Relaxed structures: AuGaAl

The outermost plane of Al on both faces of a (110) film of AuGaAl was replaced by Mg, In or Sn. The film has 15 atoms in its cell. They relaxed, at the in-plane lattice that an earlier step gave it.

A (110) film of AuGaAl, about 11 Å thick, relaxed in PBEsol (VASP):
15
Lattice="5.7766 0 0 0 4.3134 0 0 0 21.6119" pbc="T T F"
Al 1.503 0 6.431
Ga 4.213 0 6.397
Au 0.069 2.157 6.365
Al 1.571 2.157 8.514
Ga 4.104 2.157 8.484
Au 0.047 0 8.775
Al 1.657 0 10.806
Ga 4.105 0 10.806
Au 0.108 2.157 10.806
Au 0.047 0 12.837
Al 1.571 2.157 13.098
Ga 4.104 2.157 13.128
Al 1.503 0 15.181
Ga 4.213 0 15.215
Au 0.069 2.157 15.247

A (110) film of AuGaAl, about 11 Å thick, with Mg for the outermost Al, relaxed in PBEsol (VASP):
15
Lattice="5.7766 0 0 0 4.3134 0 0 0 21.8829" pbc="T T F"
Mg 1.63 0 6.327
Ga 4.362 0 6.275
Au 5.76 2.157 6.673
Au 0.025 0 8.76
Al 1.551 2.157 8.754
Ga 4.074 2.157 8.773
Al 1.556 0 10.941
Ga 4.046 0 10.941
Au 0.033 2.157 10.941
Au 0.025 0 13.123
Al 1.551 2.157 13.129
Ga 4.074 2.157 13.11
Au 5.76 2.157 15.21
Mg 1.63 0 15.556
Ga 4.362 0 15.608

A (110) film of AuGaAl, about 11 Å thick, with In for the outermost Al, relaxed in PBEsol (VASP):
15
Lattice="5.7766 0 0 0 4.3134 0 0 0 21.8829" pbc="T T F"
In 1.711 0 6.345
Ga 4.402 0 6.408
Au 5.775 2.157 6.496
Ga 4.045 2.157 8.623
Al 1.499 2.157 8.684
Au 5.744 0 8.901
Al 1.578 0 10.941
Ga 4.036 0 10.941
Au 0.022 2.157 10.941
Au 5.744 0 12.982
Al 1.499 2.157 13.199
Ga 4.045 2.157 13.26
Au 5.775 2.157 15.387
In 1.711 0 15.538
Ga 4.402 0 15.475

A (110) film of AuGaAl, about 11 Å thick, with Sn for the outermost Al, relaxed in PBEsol (VASP):
15
Lattice="5.7766 0 0 0 4.3134 0 0 0 21.8829" pbc="T T F"
Sn 1.538 0 6.22
Au 5.669 2.157 6.534
Ga 4.232 0 6.642
Al 1.581 2.157 8.64
Ga 4.099 2.157 8.763
Au 0.099 0 8.885
Al 1.693 0 10.941
Ga 4.159 0 10.941
Au 0.149 2.157 10.941
Au 0.099 0 12.998
Ga 4.099 2.157 13.12
Al 1.581 2.157 13.243
Ga 4.232 0 15.241
Au 5.669 2.157 15.349
Sn 1.538 0 15.663
